Relaxed structures: TiNbRu4Al2

The amount of Zn in TiNbRu4Al2 was varied, by putting it in place of one Al atom in cells of 32 and 16 atoms. In each cell the atoms and the lattice relaxed.

TiNbRu4Al2 (R-3m), relaxed in LDA (VASP):
{"group": "R-3m", "cell": {"a": 4.271, "c": 20.905}, "sites": [["Al", "6c", 0, 0, 0.2516], ["Nb", "3b", 0, 0, 0.5], ["Ru", "6c", 0, 0, 0.1246], ["Ru", "6c", 0, 0, 0.3748], ["Ti", "3a", 0, 0, 0]]}

Zn substituting for Al in TiNbRu4Al2 (R-3m), 12.5% Zn, relaxed in LDA (VASP):
{"group": "R3m", "cell": {"a": 8.539, "c": 20.901}, "sites": [["Al", "3a", 0, 0, 0.7484], ["Al", "9b", 0.1667, 0.3335, 0.585], ["Al", "9b", 0.1668, 0.3336, 0.0818], ["Nb", "3a", 0, 0, 0.4998], ["Nb", "9b", 0.1677, 0.3353, 0.8339], ["Ru", "3a", 0, 0, 0.1234], ["Ru", "3a", 0, 0, 0.3753], ["Ru", "3a", 0, 0, 0.6254], ["Ru", "3a", 0, 0, 0.8751], ["Ru", "9b", 0.0002, 0.5001, 0.3749], ["Ru", "9b", 0.0021, 0.501, 0.6256], ["Ru", "9b", 0.167, 0.3341, 0.458], ["Ru", "9b", 0.1679, 0.3358, 0.2085], ["Ti", "3a", 0, 0, 0.9998], ["Ti", "9b", 0.0015, 0.5008, 0.9997], ["Zn", "3a", 0, 0, 0.2507]]}

Zn substituting for Al in TiNbRu4Al2 (R-3m), 25% Zn, relaxed in LDA (VASP):
16
Lattice="2.1348 3.6977 0 -2.1348 3.6977 0 0 2.4651 13.9236" pbc="T T T"
Ru 0 2.465 0.866
Al 0 4.93 1.705
Ru 0 7.395 2.605
Nb 0 2.465 3.489
Ru 0 4.93 4.362
Al 0 7.395 5.244
Ru 0 2.465 6.093
Ti 0 4.93 6.991
Ru 0 7.395 7.797
Zn 0 2.465 8.687
Ru 0 4.93 9.582
Nb 0 7.395 10.403
Ru 0 2.465 11.339
Al 0 4.93 12.218
Ru 0 7.395 13.052
Ti 0 2.465 13.916
